Relaxed structures: Cr2Ti2WC5

In Cr2Ti2WC5, one W atom in 4 was replaced by V, Mo or Bi. All runs used one cell of 40 atoms, in which the atoms and the lattice relaxed.

Cr2Ti2WC5 (R-3m), spin-polarized, relaxed in r2SCAN:
{"group": "R-3m", "cell": {"a": 3.025, "c": 36.52}, "sites": [["C", "3a", 0, 0, 0], ["C", "6c", 0, 0, 0.2015], ["C", "6c", 0, 0, 0.3963], ["Cr", "6c", 0, 0, 0.3017], ["Ti", "6c", 0, 0, 0.097], ["W", "3b", 0, 0, 0.5]]}

Cr2Ti2WC5 (R-3m), spin-polarized, relaxed in PBEsol:
{"group": "R-3m", "cell": {"a": 2.983, "c": 36.118}, "sites": [["C", "3a", 0, 0, 0], ["C", "6c", 0, 0, 0.2022], ["C", "6c", 0, 0, 0.3951], ["Cr", "6c", 0, 0, 0.3025], ["Ti", "6c", 0, 0, 0.0963], ["W", "3b", 0, 0, 0.5]]}

V substituting for W in Cr2Ti2WC5 (R-3m), 1 in 4, spin-polarized, relaxed in r2SCAN:
{"group": "R-3m", "cell": {"a": 6.031, "c": 36.452}, "sites": [["C", "3b", 0, 0, 0.5], ["C", "6c", 0, 0, 0.1036], ["C", "6c", 0, 0, 0.2986], ["C", "9d", 0, 0.5, 0.5], ["C", "18h", 0.0004, 0.5002, 0.1035], ["C", "18h", 0.0036, 0.5018, 0.7008], ["Cr", "6c", 0, 0, 0.1987], ["Cr", "18h", 0.0003, 0.5001, 0.8015], ["Ti", "6c", 0, 0, 0.4028], ["Ti", "18h", 0.0013, 0.5007, 0.5978], ["V", "3a", 0, 0, 0], ["W", "9e", 0, 0.5, 0]]}

V substituting for W in Cr2Ti2WC5 (R-3m), 1 in 4, spin-polarized, relaxed in PBEsol:
{"group": "R-3m", "cell": {"a": 5.945, "c": 36.081}, "sites": [["C", "3b", 0, 0, 0.5], ["C", "6c", 0, 0, 0.1047], ["C", "6c", 0, 0, 0.2979], ["C", "9d", 0, 0.5, 0.5], ["C", "18h", 0.0004, 0.5002, 0.1046], ["C", "18h", 0.0046, 0.5023, 0.7014], ["Cr", "6c", 0, 0, 0.1978], ["Cr", "18h", 0.0002, 0.5001, 0.8024], ["Ti", "6c", 0, 0, 0.4033], ["Ti", "18h", 0.0011, 0.5006, 0.597], ["V", "3a", 0, 0, 0], ["W", "9e", 0, 0.5, 0]]}

Mo substituting for W in Cr2Ti2WC5 (R-3m), 1 in 4, spin-polarized, relaxed in r2SCAN:
{"group": "R-3m", "cell": {"a": 6.048, "c": 36.526}, "sites": [["C", "3a", 0, 0, 0], ["C", "6c", 0, 0, 0.2015], ["C", "6c", 0, 0, 0.3964], ["C", "9e", 0, 0.5, 0], ["C", "18h", 0.0003, 0.5001, 0.3963], ["C", "18h", 0.0021, 0.501, 0.7984], ["Cr", "6c", 0, 0, 0.3017], ["Cr", "18h", 0.0003, 0.5001, 0.3018], ["Mo", "3b", 0, 0, 0.5], ["Ti", "6c", 0, 0, 0.0967], ["Ti", "18h", 0.0003, 0.5002, 0.0972], ["W", "9d", 0, 0.5, 0.5]]}

Mo substituting for W in Cr2Ti2WC5 (R-3m), 1 in 4, spin-polarized, relaxed in PBEsol:
{"group": "R-3m", "cell": {"a": 5.964, "c": 36.126}, "sites": [["C", "3a", 0, 0, 0], ["C", "6c", 0, 0, 0.2022], ["C", "6c", 0, 0, 0.3952], ["C", "9e", 0, 0.5, 0], ["C", "18h", 0.0003, 0.5002, 0.3951], ["C", "18h", 0.0016, 0.5008, 0.7977], ["Cr", "6c", 0, 0, 0.3023], ["Cr", "18h", 0.0012, 0.5006, 0.3027], ["Mo", "3b", 0, 0, 0.5], ["Ti", "6c", 0, 0, 0.0959], ["Ti", "18h", 0.0003, 0.5001, 0.0965], ["W", "9d", 0, 0.5, 0.5]]}

Bi substituting for W in Cr2Ti2WC5 (R-3m), 1 in 4, spin-polarized, relaxed in r2SCAN:
{"group": "R-3m", "cell": {"a": 6.155, "c": 36.413}, "sites": [["Bi", "3a", 0, 0, 0], ["C", "3b", 0, 0, 0.5], ["C", "6c", 0, 0, 0.104], ["C", "6c", 0, 0, 0.2984], ["C", "9d", 0, 0.5, 0.5], ["C", "18h", 0.0014, 0.5007, 0.8955], ["C", "18h", 0.0199, 0.51, 0.2971], ["Cr", "6c", 0, 0, 0.1978], ["Cr", "18h", 0.0021, 0.501, 0.8026], ["Ti", "6c", 0, 0, 0.4062], ["Ti", "18h", 0.0051, 0.5026, 0.4045], ["W", "9e", 0, 0.5, 0]]}

Bi substituting for W in Cr2Ti2WC5 (R-3m), 1 in 4, spin-polarized, relaxed in PBEsol:
{"group": "R-3m", "cell": {"a": 6.073, "c": 35.93}, "sites": [["Bi", "3a", 0, 0, 0], ["C", "3b", 0, 0, 0.5], ["C", "6c", 0, 0, 0.1051], ["C", "6c", 0, 0, 0.2978], ["C", "9d", 0, 0.5, 0.5], ["C", "18h", 0.0019, 0.501, 0.894], ["C", "18h", 0.0199, 0.5099, 0.2962], ["Cr", "6c", 0, 0, 0.1989], ["Cr", "18h", 0.0093, 0.5046, 0.804], ["Ti", "6c", 0, 0, 0.4078], ["Ti", "18h", 0.0041, 0.5021, 0.4049], ["W", "9e", 0, 0.5, 0]]}
